InB3N2As2 (Amm2)

This crystal was built from InB3P2As2 (Amm2; itself made from BP by substitution) by replacing P by N.

Method
We optimised the atoms and lattice with plane-wave PBEsol, keeping the symmetry. For comparison we relaxed it with the hybrid HSE06 and the machine-learned potential MACE-MPA-0.

Computing times, on virtual CPUs of a shared AMD EPYC server
Method | k-points | One run
PBEsol | 10×6×6 | 54 s on 1 CPU
HSE06 | 8×5×5 | 82 s on 4 CPUs
MACE-MPA-0 | n/a | under 1 s on 1 CPU
One run is the wall time to compute the 8-atom cell from scratch, at fixed geometry with those k-points, plus any analysis of its bands, orbitals and charges, which differs between methods.

An atom moved by 1.2 Å as the cell relaxed, so its bonds may not be those that it was built with. The cell's proportions changed by 64% as it relaxed. A machine-learned potential finds that this structure, once disturbed, distorts and gains at least 213 meV per atom. HSE06 tends to make a metal's bands too wide and its moments too large, so a GGA is often nearer to measurement. The density of states is a broadened average over interpolated bands, and can be 20% or more from the value at the Fermi level itself. A review of the runs doubts the highest phonon at Γ and formation energy from HSE06, as this method may have relaxed the cell to another structure than the given one.

Structure
data_InB3N2As2
_symmetry_space_group_name_H-M 'Amm2'
_symmetry_Int_Tables_number 38
_cell_length_a 2.763
_cell_length_b 9.245
_cell_length_c 9.291
_cell_angle_alpha 90
_cell_angle_beta 90
_cell_angle_gamma 90
loop_
_atom_site_label
_atom_site_fract_x
_atom_site_fract_y
_atom_site_fract_z
B1 0 0.3896 0.2582
B2 0.5 0 0.4137
N1 0 0 0.8615
N2 0 0 0.382
As1 0.5 0.3065 0.1203
In1 0.5 0 0.0859

Properties
Method | Formation energy (eV/atom) | Volume per atom (Å³) | Density of states at E_F (states/eV per atom) | Highest phonon at Γ (cm⁻¹)
PBEsol | 0.227 | 14.83 | 0.22 | 1311
HSE06 | 0.263 | 17.69 | 0.15 | 1444
MACE-MPA-0 | 0.146 | 14.27 | n/a | 976

It has no band gap in PBEsol. It has none in HSE06 either. r2SCAN in a DFT program has no result, as its relaxation didn't settle in 14 steps. The hybrid HSE12s in a DFT program has no result, as its relaxation didn't settle in 14 steps.

Stability
At 0 K, PBEsol finds a vibration that is very soft or unstable. In PBEsol it is unstable against its elements.